Relaxed structures: Sr2Ag3In

In Sr2Ag3In, a fraction x of the Sr atoms was replaced by Ca. Every composition used one cell of 12 atoms with 4 of these sites, and the atoms and the lattice relaxed.

Sr2Ag3In (Cm), relaxed in GAM (VASP):
{"group": "Cm", "cell": {"a": 11.661, "b": 5.045, "c": 7.99, "beta": 130.2}, "sites": [["Ag", "2a", 0.2093, 0.5, 0.0055], ["Ag", "2a", 0.3844, 0, 0.1946], ["Ag", "2a", 0.3938, 0, 0.5975], ["In", "2a", 0.22, 0.5, 0.4063], ["Sr", "2a", 0.0004, 0, 0.0012], ["Sr", "2a", 0.1004, 0, 0.6011]]}

Sr2Ag3In (Cm), relaxed in HSE12s (our DFT code):
{"group": "Cm", "cell": {"a": 11.381, "b": 4.912, "c": 8.061, "beta": 132.3}, "sites": [["Ag", "2a", 0.2098, 0.5, 0.0233], ["Ag", "2a", 0.3878, 0, 0.1934], ["Ag", "2a", 0.3898, 0, 0.5835], ["In", "2a", 0.2206, 0.5, 0.4053], ["Sr", "2a", 0.1007, 0, 0.6014], ["Sr", "2a", 0.4995, 0.5, 0.9994]]}

Sr3CaAg6In2 (Pm), relaxed in PBEsol (our DFT code):
{"group": "Pm", "cell": {"a": 7.621, "b": 4.786, "c": 8.224, "beta": 92.87}, "sites": [["Ag", "1a", 0.1847, 0, 0.3819], ["Ag", "1a", 0.6943, 0, 0.7147], ["Ag", "1a", 0.8053, 0, 0.3916], ["Ag", "1b", 0.1914, 0.5, 0.203], ["Ag", "1b", 0.3066, 0.5, 0.8897], ["Ag", "1b", 0.6957, 0.5, 0.8902], ["Ca", "1a", 0.0026, 0, 0.0014], ["In", "1a", 0.3107, 0, 0.7183], ["In", "1b", 0.8226, 0.5, 0.2176], ["Sr", "1a", 0.4995, 0, 0.1014], ["Sr", "1b", 0.4974, 0.5, 0.4968], ["Sr", "1b", 0.9931, 0.5, 0.6099]]}

Sr3CaAg6In2 (Pm), relaxed in GAM (VASP):
{"group": "Pm", "cell": {"a": 7.859, "b": 5.01, "c": 8.887, "beta": 92.77}, "sites": [["Ag", "1a", 0.1795, 0, 0.3774], ["Ag", "1a", 0.7065, 0, 0.7181], ["Ag", "1a", 0.7881, 0, 0.3967], ["Ag", "1b", 0.2074, 0.5, 0.2024], ["Ag", "1b", 0.2946, 0.5, 0.8903], ["Ag", "1b", 0.7031, 0.5, 0.8906], ["Ca", "1a", 0.0039, 0, 0.0031], ["In", "1a", 0.3047, 0, 0.7175], ["In", "1b", 0.8227, 0.5, 0.2195], ["Sr", "1a", 0.5031, 0, 0.096], ["Sr", "1b", 0.4958, 0.5, 0.5004], ["Sr", "1b", 0.9947, 0.5, 0.6044]]}

SrCaAg3In (Cm), relaxed in r2SCAN (our DFT code):
{"group": "Cm", "cell": {"a": 10.993, "b": 4.898, "c": 7.665, "beta": 132.63}, "sites": [["Ag", "2a", 0.2111, 0.5, 0.0204], ["Ag", "2a", 0.3838, 0, 0.1905], ["Ag", "2a", 0.386, 0, 0.5786], ["Ca", "2a", 0.0046, 0, 0.0044], ["In", "2a", 0.2168, 0.5, 0.4038], ["Sr", "2a", 0.1059, 0, 0.6085]]}

SrCaAg3In (Cm), relaxed in PBEsol (our DFT code):
{"group": "Cm", "cell": {"a": 10.882, "b": 4.77, "c": 7.517, "beta": 131.42}, "sites": [["Ag", "2a", 0.2096, 0.5, 0.0154], ["Ag", "2a", 0.386, 0, 0.1944], ["Ag", "2a", 0.3892, 0, 0.5855], ["Ca", "2a", 0.0011, 0, 0.0001], ["In", "2a", 0.2158, 0.5, 0.3998], ["Sr", "2a", 0.1065, 0, 0.611]]}

SrCaAg3In (Cm), relaxed in GAM (VASP):
{"group": "Cm", "cell": {"a": 11.516, "b": 4.994, "c": 7.732, "beta": 130.12}, "sites": [["Ag", "2a", 0.2126, 0.5, 0.0045], ["Ag", "2a", 0.3845, 0, 0.1898], ["Ag", "2a", 0.3926, 0, 0.6047], ["Ca", "2a", 0.0037, 0, 0.0027], ["In", "2a", 0.2156, 0.5, 0.4032], ["Sr", "2a", 0.0992, 0, 0.6013]]}

SrCaAg3In (Cm), relaxed in HSE12s (our DFT code):
{"group": "Cm", "cell": {"a": 11.187, "b": 4.915, "c": 7.802, "beta": 132.44}, "sites": [["Ag", "2a", 0.21, 0.5, 0.0216], ["Ag", "2a", 0.3861, 0, 0.5797], ["Ag", "2a", 0.3862, 0, 0.1913], ["Ca", "2a", 0.004, 0, 0.0027], ["In", "2a", 0.2173, 0.5, 0.4043], ["Sr", "2a", 0.1046, 0, 0.6068]]}

SrCaAg3In (Cm), relaxed in HSE06 (our DFT code):
{"group": "Cm", "cell": {"a": 11.055, "b": 5.011, "c": 7.664, "beta": 132.66}, "sites": [["Ag", "2a", 0.2118, 0.5, 0.0199], ["Ag", "2a", 0.3816, 0, 0.5737], ["Ag", "2a", 0.3848, 0, 0.1905], ["Ca", "2a", 0.0068, 0, 0.0076], ["In", "2a", 0.2187, 0.5, 0.4077], ["Sr", "2a", 0.1046, 0, 0.6068]]}

SrCa3Ag6In2 (Pm), relaxed in PBEsol (our DFT code):
{"group": "Pm", "cell": {"a": 7.378, "b": 4.673, "c": 8.302, "beta": 94.23}, "sites": [["Ag", "1a", 0.1805, 0, 0.3802], ["Ag", "1a", 0.6996, 0, 0.716], ["Ag", "1a", 0.7987, 0, 0.3988], ["Ag", "1b", 0.203, 0.5, 0.1976], ["Ag", "1b", 0.3059, 0.5, 0.8895], ["Ag", "1b", 0.6993, 0.5, 0.8956], ["Ca", "1a", 0.0041, 0, 0.9979], ["Ca", "1a", 0.5011, 0, 0.0966], ["Ca", "1b", 0.9888, 0.5, 0.6112], ["In", "1a", 0.3041, 0, 0.7163], ["In", "1b", 0.825, 0.5, 0.2236], ["Sr", "1b", 0.4939, 0.5, 0.4931]]}

SrCa3Ag6In2 (Pm), relaxed in GAM (VASP):
{"group": "Pm", "cell": {"a": 7.508, "b": 4.923, "c": 8.936, "beta": 93.85}, "sites": [["Ag", "1a", 0.1728, 0, 0.3733], ["Ag", "1a", 0.7115, 0, 0.7212], ["Ag", "1a", 0.7756, 0, 0.402], ["Ag", "1b", 0.228, 0.5, 0.1947], ["Ag", "1b", 0.2977, 0.5, 0.8853], ["Ag", "1b", 0.7144, 0.5, 0.8963], ["Ca", "1a", 0.0074, 0, 0.0062], ["Ca", "1a", 0.5093, 0, 0.0886], ["Ca", "1b", 0.9878, 0.5, 0.6029], ["In", "1a", 0.286, 0, 0.715], ["In", "1b", 0.8253, 0.5, 0.2281], ["Sr", "1b", 0.4881, 0.5, 0.5029]]}

Ca2Ag3In (Cm), relaxed in r2SCAN (our DFT code):
{"group": "Cm", "cell": {"a": 10.768, "b": 4.708, "c": 7.381, "beta": 129.72}, "sites": [["Ag", "2a", 0.2084, 0.5, 0.0075], ["Ag", "2a", 0.3869, 0, 0.1916], ["Ag", "2a", 0.392, 0, 0.5922], ["Ca", "2a", 0.1035, 0, 0.6091], ["Ca", "2a", 0.4987, 0.5, 0.9986], ["In", "2a", 0.2187, 0.5, 0.4072]]}

Ca2Ag3In (Cm), relaxed in PBEsol (our DFT code):
{"group": "Cm", "cell": {"a": 10.652, "b": 4.658, "c": 7.259, "beta": 129.42}, "sites": [["Ag", "2a", 0.2085, 0.5, 0.0051], ["Ag", "2a", 0.3877, 0, 0.1942], ["Ag", "2a", 0.3923, 0, 0.5939], ["Ca", "2a", 0.1034, 0, 0.6094], ["Ca", "2a", 0.4983, 0.5, 0.9982], ["In", "2a", 0.218, 0.5, 0.4054]]}

Ca2Ag3In (Cm), relaxed in GAM (VASP):
{"group": "Cm", "cell": {"a": 11.235, "b": 4.923, "c": 7.302, "beta": 127.83}, "sites": [["Ag", "2a", 0.1084, 0.5, 0.3818], ["Ag", "2a", 0.1155, 0.5, 0.8167], ["Ag", "2a", 0.2876, 0, 0.0171], ["Ca", "2a", 0.4128, 0.5, 0.411], ["Ca", "2a", 0.4867, 0.5, 0.9864], ["In", "2a", 0.2808, 0, 0.5808]]}

Ca2Ag3In (Cm), relaxed in HSE12s (our DFT code):
{"group": "Cm", "cell": {"a": 10.94, "b": 4.767, "c": 7.477, "beta": 129.73}, "sites": [["Ag", "2a", 0.2083, 0.5, 0.0081], ["Ag", "2a", 0.3884, 0, 0.1922], ["Ag", "2a", 0.3903, 0, 0.5912], ["Ca", "2a", 0.1018, 0, 0.6066], ["Ca", "2a", 0.5, 0.5, 0.9994], ["In", "2a", 0.2194, 0.5, 0.4087]]}

Ca2Ag3In (Cm), relaxed in HSE06 (our DFT code):
{"group": "Cm", "cell": {"a": 10.893, "b": 4.752, "c": 7.438, "beta": 129.57}, "sites": [["Ag", "2a", 0.2081, 0.5, 0.0069], ["Ag", "2a", 0.3882, 0, 0.192], ["Ag", "2a", 0.3906, 0, 0.5921], ["Ca", "2a", 0.1021, 0, 0.6074], ["Ca", "2a", 0.4997, 0.5, 0.9993], ["In", "2a", 0.2194, 0.5, 0.4084]]}
